Relaxed structures: SnPtS2Se2

In SnPtS2Se2, one Sn atom in 4 was replaced by Al, Ga or Nb. All runs used one cell of 24 atoms, in which the atoms and the lattice relaxed.

Al substituting for Sn in SnPtS2Se2 (P3m1), 1 in 4, spin-polarized, relaxed in r2SCAN+D3(BJ) (VASP):
{"group": "P3m1", "cell": {"a": 7.344, "c": 10.948}, "sites": [["Al", "1a", 0, 0, 0.8723], ["Pt", "1b", "1/3", "2/3", 0.3647], ["Pt", "3d", 0.3336, 0.1668, 0.3647], ["S", "1a", 0, 0, 0.2589], ["S", "1b", "1/3", "2/3", 0.7423], ["S", "3d", 0.0004, 0.5002, 0.2585], ["S", "3d", 0.3215, 0.1607, 0.7493], ["Se", "1c", "2/3", "1/3", 0.0238], ["Se", "1c", "2/3", "1/3", 0.4853], ["Se", "3d", 0.1597, 0.3194, 0.0168], ["Se", "3d", 0.1665, 0.3331, 0.4851], ["Sn", "3d", 0.0004, 0.5002, 0.8766]]}

Al substituting for Sn in SnPtS2Se2 (P3m1), 1 in 4, spin-polarized, relaxed in PBE+D3(BJ) (VASP):
{"group": "P3m1", "cell": {"a": 7.36, "c": 10.631}, "sites": [["Al", "1a", 0, 0, 0.8724], ["Pt", "1b", "1/3", "2/3", 0.363], ["Pt", "3d", 0.3338, 0.1669, 0.3634], ["S", "1a", 0, 0, 0.2552], ["S", "1b", "1/3", "2/3", 0.7369], ["S", "3d", 0.0003, 0.5001, 0.2542], ["S", "3d", 0.3199, 0.1599, 0.7449], ["Se", "1c", "2/3", "1/3", 0.0308], ["Se", "1c", "2/3", "1/3", 0.4886], ["Se", "3d", 0.1589, 0.3179, 0.0235], ["Se", "3d", 0.1667, 0.3334, 0.4882], ["Sn", "3d", 0.0006, 0.5003, 0.8768]]}

Ga substituting for Sn in SnPtS2Se2 (P3m1), 1 in 4, spin-polarized, relaxed in r2SCAN+D3(BJ) (VASP):
{"group": "P3m1", "cell": {"a": 7.356, "c": 10.926}, "sites": [["Ga", "1a", 0, 0, 0.875], ["Pt", "1b", "1/3", "2/3", 0.3646], ["Pt", "3d", 0.3335, 0.1667, 0.3644], ["S", "1a", 0, 0, 0.2586], ["S", "1b", "1/3", "2/3", 0.742], ["S", "3d", 0.0006, 0.5003, 0.2584], ["S", "3d", 0.3253, 0.1626, 0.7479], ["Se", "1c", "2/3", "1/3", 0.0246], ["Se", "1c", "2/3", "1/3", 0.485], ["Se", "3d", 0.1619, 0.3237, 0.0183], ["Se", "3d", 0.1665, 0.333, 0.4848], ["Sn", "3d", 0.5001, 0.0001, 0.8761]]}

Ga substituting for Sn in SnPtS2Se2 (P3m1), 1 in 4, spin-polarized, relaxed in PBE+D3(BJ) (VASP):
{"group": "P3m1", "cell": {"a": 7.376, "c": 10.605}, "sites": [["Ga", "1a", 0, 0, 0.8742], ["Pt", "1b", "1/3", "2/3", 0.3632], ["Pt", "3d", 0.3336, 0.1668, 0.3631], ["S", "1a", 0, 0, 0.2547], ["S", "1b", "1/3", "2/3", 0.7369], ["S", "3d", 0.0006, 0.5003, 0.2542], ["S", "3d", 0.3249, 0.1625, 0.7432], ["Se", "1c", "2/3", "1/3", 0.0318], ["Se", "1c", "2/3", "1/3", 0.4881], ["Se", "3d", 0.1614, 0.3228, 0.0254], ["Se", "3d", 0.1666, 0.3332, 0.4878], ["Sn", "3d", 0.0001, 0.5, 0.8766]]}

Nb substituting for Sn in SnPtS2Se2 (P3m1), 1 in 4, spin-polarized, relaxed in r2SCAN+D3(BJ) (VASP):
{"group": "P3m1", "cell": {"a": 7.364, "c": 11.384}, "sites": [["Nb", "1a", 0, 0, 0.8443], ["Pt", "1b", "1/3", "2/3", 0.3687], ["Pt", "3d", 0.3334, 0.1667, 0.3692], ["S", "1a", 0, 0, 0.2666], ["S", "1b", "1/3", "2/3", 0.7462], ["S", "3d", 0.3303, 0.1651, 0.747], ["S", "3d", 0.5001, 0.0002, 0.2657], ["Se", "1c", "2/3", "1/3", 0.0184], ["Se", "1c", "2/3", "1/3", 0.4839], ["Se", "3d", 0.1537, 0.3074, 0.01], ["Se", "3d", 0.1669, 0.3338, 0.4836], ["Sn", "3d", 0.0071, 0.5035, 0.8818]]}

Nb substituting for Sn in SnPtS2Se2 (P3m1), 1 in 4, spin-polarized, relaxed in PBE+D3(BJ) (VASP):
{"group": "P3m1", "cell": {"a": 7.399, "c": 10.883}, "sites": [["Nb", "1a", 0, 0, 0.846], ["Pt", "1b", "1/3", "2/3", 0.3653], ["Pt", "3d", 0.3336, 0.1668, 0.3668], ["S", "1a", 0, 0, 0.2614], ["S", "1b", "1/3", "2/3", 0.7389], ["S", "3d", 0.3271, 0.1635, 0.7426], ["S", "3d", 0.5005, 0.0009, 0.2596], ["Se", "1c", "2/3", "1/3", 0.0289], ["Se", "1c", "2/3", "1/3", 0.487], ["Se", "3d", 0.1521, 0.3043, 0.019], ["Se", "3d", 0.1672, 0.3344, 0.4862], ["Sn", "3d", 0.0076, 0.5038, 0.8832]]}
